Relaxed structures: Hf2SSe3

In Hf2SSe3, one S atom in 6 was replaced by P, As or Bi. All runs used one cell of 36 atoms, in which the atoms and the lattice relaxed.

P substituting for S in Hf2SSe3 (P-3m1), 1 in 6, relaxed in r2SCAN+D3(BJ) (VASP):
{"group": "R3", "cell": {"a": 12.825, "c": 18.345}, "sites": [["Hf", "9b", 0.0001, 0.3334, 0.0002], ["Hf", "9b", 0.0007, 0.8329, 0.0008], ["Hf", "9b", 0.1626, 0.1626, 0.3313], ["Hf", "9b", 0.1662, 0.6673, 0.3339], ["P", "3a", 0, 0, 0.2537], ["S", "3a", 0, 0, 0.5923], ["S", "3a", 0, 0, 0.9258], ["S", "9b", 0.0001, 0.6671, 0.4085], ["Se", "9b", 0.0001, 0.167, 0.7532], ["Se", "9b", 0.0016, 0.4999, 0.5805], ["Se", "9b", 0.1657, 0.499, 0.0862], ["Se", "9b", 0.1663, 0.3349, 0.2471], ["Se", "9b", 0.1665, 0.8331, 0.581], ["Se", "9b", 0.1666, 0.4998, 0.7534]]}

P substituting for S in Hf2SSe3 (P-3m1), 1 in 6, relaxed in PBE+D3(BJ) (GPAW):
{"group": "R3", "cell": {"a": 12.734, "c": 18.006}, "sites": [["Hf", "9b", 0, 0.8373, 0.998], ["Hf", "9b", 0.0001, 0.3332, 0.667], ["Hf", "9b", 0.0008, 0.833, 0.6674], ["Hf", "9b", 0.1663, 0.6676, 0.0005], ["P", "3a", 0, 0, 0.9166], ["S", "3a", 0, 0, 0.2557], ["S", "3a", 0, 0, 0.5891], ["S", "9b", 0.0001, 0.6675, 0.0784], ["Se", "9b", 0, 0.5003, 0.9109], ["Se", "9b", 0.0002, 0.1669, 0.4233], ["Se", "9b", 0.0014, 0.4999, 0.2437], ["Se", "9b", 0.1659, 0.4991, 0.7563], ["Se", "9b", 0.1662, 0.3347, 0.9103], ["Se", "9b", 0.1664, 0.0001, 0.757]]}

As substituting for S in Hf2SSe3 (P-3m1), 1 in 6, relaxed in r2SCAN+D3(BJ) (VASP):
{"group": "R3", "cell": {"a": 12.855, "c": 18.287}, "sites": [["As", "3a", 0, 0, 0.9142], ["Hf", "9b", 0.0001, 0.3337, 0.0002], ["Hf", "9b", 0.0005, 0.8332, 0.6672], ["Hf", "9b", 0.1655, 0.1654, 0.9993], ["Hf", "9b", 0.1667, 0.6672, 0.0007], ["S", "3a", 0, 0, 0.2588], ["S", "3a", 0, 0, 0.5921], ["S", "9b", 0, 0.6662, 0.0754], ["Se", "9b", 0.0001, 0.1666, 0.7536], ["Se", "9b", 0.0001, 0.5001, 0.9144], ["Se", "9b", 0.0018, 0.5, 0.2474], ["Se", "9b", 0.1661, 0.4994, 0.7526], ["Se", "9b", 0.1664, 0.4996, 0.0868], ["Se", "9b", 0.1666, 0.3353, 0.914]]}

As substituting for S in Hf2SSe3 (P-3m1), 1 in 6, relaxed in PBE+D3(BJ) (GPAW):
{"group": "R3", "cell": {"a": 12.743, "c": 18.031}, "sites": [["As", "3a", 0, 0, 0.2432], ["Hf", "9b", 0.0002, 0.3334, 0.6671], ["Hf", "9b", 0.0007, 0.8332, 0.0003], ["Hf", "9b", 0.1649, 0.1648, 0.333], ["Hf", "9b", 0.1665, 0.6675, 0.3339], ["S", "3a", 0, 0, 0.5891], ["S", "3a", 0, 0, 0.9221], ["S", "9b", 0, 0.6666, 0.7452], ["Se", "9b", 0.0001, 0.1669, 0.7566], ["Se", "9b", 0.0003, 0.5003, 0.2445], ["Se", "9b", 0.001, 0.4998, 0.5774], ["Se", "9b", 0.1659, 0.4992, 0.0898], ["Se", "9b", 0.1661, 0.0001, 0.0899], ["Se", "9b", 0.1663, 0.3346, 0.2442]]}

Bi substituting for S in Hf2SSe3 (P-3m1), 1 in 6, relaxed in r2SCAN+D3(BJ) (VASP):
{"group": "R3", "cell": {"a": 12.849, "c": 18.758}, "sites": [["Bi", "3a", 0, 0, 0.2301], ["Hf", "9b", 0.0003, 0.3329, 0.6665], ["Hf", "9b", 0.0004, 0.8337, 0.9982], ["Hf", "9b", 0.1632, 0.6668, 0.0068], ["Hf", "9b", 0.1664, 0.1662, 0.6672], ["S", "3a", 0, 0, 0.5934], ["S", "3a", 0, 0, 0.9247], ["S", "9b", 0.0047, 0.6703, 0.7417], ["Se", "9b", 0, 0.1685, 0.4199], ["Se", "9b", 0.0001, 0.1666, 0.0826], ["Se", "9b", 0.0014, 0.5011, 0.9174], ["Se", "9b", 0.0014, 0.5003, 0.2489], ["Se", "9b", 0.1664, 0.4995, 0.4181], ["Se", "9b", 0.1677, 0.336, 0.9166]]}

Bi substituting for S in Hf2SSe3 (P-3m1), 1 in 6, relaxed in PBE+D3(BJ) (GPAW):
{"group": "R3", "cell": {"a": 12.761, "c": 18.263}, "sites": [["Bi", "3a", 0, 0, 0.8939], ["Hf", "9b", 0.0003, 0.8337, 0.6641], ["Hf", "9b", 0.0003, 0.3325, 0.3336], ["Hf", "9b", 0.1621, 0.667, 0.6737], ["Hf", "9b", 0.1662, 0.1661, 0.3338], ["S", "3a", 0, 0, 0.256], ["S", "3a", 0, 0, 0.5868], ["S", "9b", 0.0053, 0.6706, 0.4121], ["Se", "9b", 0.0001, 0.1682, 0.0906], ["Se", "9b", 0.0002, 0.1653, 0.7534], ["Se", "9b", 0.0012, 0.5007, 0.5801], ["Se", "9b", 0.0017, 0.5002, 0.9114], ["Se", "9b", 0.1667, 0.4998, 0.0891], ["Se", "9b", 0.1674, 0.3362, 0.5793]]}
